Crystal record: RbK5I6 (C2/m)

RbK5I6 was derived from RbK5Cl6 (C2/m; itself made from KCl by substitution) by replacing Cl by I.

How was it computed?
The geometry is from PBEsol (GPAW, 500 eV cutoff) under symmetry constraints. Single-point runs followed with the hybrid PBE0 (Quantum ESPRESSO). Values from the machine-learned potential MACE-MPA-0+D3(BJ) follow a separate relaxation.

Computing times, on virtual CPUs of a shared server
Method | k-points | One run
PBEsol (GPAW) | 4×4×4 | not given
r2SCAN (Quantum ESPRESSO) | 4×4×4 | 7.3 min on 16 CPUs
PBE0 (Quantum ESPRESSO) | 2×2×2 | 4.7 min on 16 CPUs
MACE-MPA-0+D3(BJ) | n/a | under 1 s on 1 CPU
One run is the wall time to compute the 12-atom cell from scratch, at fixed geometry with those k-points, plus any analysis of its bands, orbitals and charges, which differs between methods.

Spin-orbit coupling is left out of the properties listed below, though the crystal holds I. The formation energy's elemental references include the I2 molecule.

Where are the atoms?
The crystal is monoclinic (C2/m). Its primitive cell in extended XYZ format, in Å:
12
Lattice="1.4394 -7.4725 4.0674 1.4394 7.4725 4.0674 -8.6278 0 0.0003" pbc="T T T"
I -1.483 0 1.987
I -0.019 2.541 6.141
I -5.73 -2.541 1.994
I -0.019 -2.541 6.141
I -4.266 0 6.148
I -5.73 2.541 1.994
K 1.439 -4.974 4.067
K 1.439 4.974 4.067
K -4.314 0 0
K -2.874 2.464 4.068
K -2.874 -2.464 4.068
Rb 1.439 0 4.067

What is known of its stability?
At 0 K, PBEsol finds no imaginary vibration at the zone centre.

What does the calculation predict?
Property | PBEsol | PBE0 | MACE-MPA-0+D3(BJ)
Band gap (eV) | 3.87 | 5.67 | n/a
Formation energy (eV/atom) | −1.644 | n/a | −1.777
Volume per atom (Å³) | 43.71 | n/a | 43.81
Bulk modulus (GPa) | 12 | n/a | 13
Harmonic-mean electron mass (m_e) | 0.322 | n/a | n/a

In PBEsol the gap is direct; the valence edge is mainly I p; the conduction edge is mainly I s and K s.